Relaxed structures: NaFeAs

In NaFeAs, every Fe atom was replaced by Mg or Zn. Each began in the structure of NaFeAs, and the atoms and the lattice relaxed within its symmetry.

NaFeAs (P4/nmm), relaxed in PBEsol (VASP):
{"group": "P4/nmm", "origin": 2, "cell": {"a": 3.867, "c": 6.845}, "sites": [["As", "2c", 0.25, 0.25, 0.8147], ["Fe", "2a", 0.25, 0.75, 0], ["Na", "2c", 0.25, 0.25, 0.348]]}

NaFeAs (P4/nmm), relaxed in LDA (Quantum ESPRESSO):
{"group": "P4/nmm", "origin": 2, "cell": {"a": 3.829, "c": 6.717}, "sites": [["As", "2c", 0.25, 0.25, 0.8114], ["Fe", "2a", 0.25, 0.75, 0], ["Na", "2c", 0.25, 0.25, 0.3489]]}

NaFeAs (P4/nmm), relaxed in rSCAN (VASP):
{"group": "P4/nmm", "origin": 2, "cell": {"a": 3.889, "c": 6.8}, "sites": [["As", "2c", 0.25, 0.25, 0.8145], ["Fe", "2a", 0.25, 0.75, 0], ["Na", "2c", 0.25, 0.25, 0.3454]]}

NaMgAs (P4/nmm), relaxed in rSCAN (VASP):
{"group": "P4/nmm", "origin": 2, "cell": {"a": 4.379, "c": 7.101}, "sites": [["As", "2c", 0.25, 0.25, 0.784], ["Mg", "2a", 0.25, 0.75, 0], ["Na", "2c", 0.25, 0.25, 0.3698]]}

NaZnAs (P4/nmm), relaxed in rSCAN (VASP):
{"group": "P4/nmm", "origin": 2, "cell": {"a": 4.14, "c": 7.038}, "sites": [["As", "2c", 0.25, 0.25, 0.7825], ["Na", "2c", 0.25, 0.25, 0.3517], ["Zn", "2a", 0.25, 0.75, 0]]}

NaZnAs (P4/nmm), held on the lattice of NaFeAs, relaxed in PBEsol (VASP):
{"group": "P4/nmm", "origin": 2, "cell": {"a": 3.867, "c": 6.845}, "sites": [["As", "2c", 0.25, 0.25, 0.7702], ["Na", "2c", 0.25, 0.25, 0.3556], ["Zn", "2a", 0.25, 0.75, 0]]}

NaZnAs (P4/nmm), held on the lattice of NaFeAs, relaxed in LDA (Quantum ESPRESSO):
{"group": "P4/nmm", "origin": 2, "cell": {"a": 3.829, "c": 6.714}, "sites": [["As", "2c", 0.25, 0.25, 0.768], ["Na", "2c", 0.25, 0.25, 0.3544], ["Zn", "2a", 0.25, 0.75, 0]]}

NaZnAs (P4/nmm), held on the lattice of NaFeAs, relaxed in rSCAN (VASP):
{"group": "P4/nmm", "origin": 2, "cell": {"a": 3.886, "c": 6.812}, "sites": [["As", "2c", 0.25, 0.25, 0.7703], ["Na", "2c", 0.25, 0.25, 0.3552], ["Zn", "2a", 0.25, 0.75, 0]]}
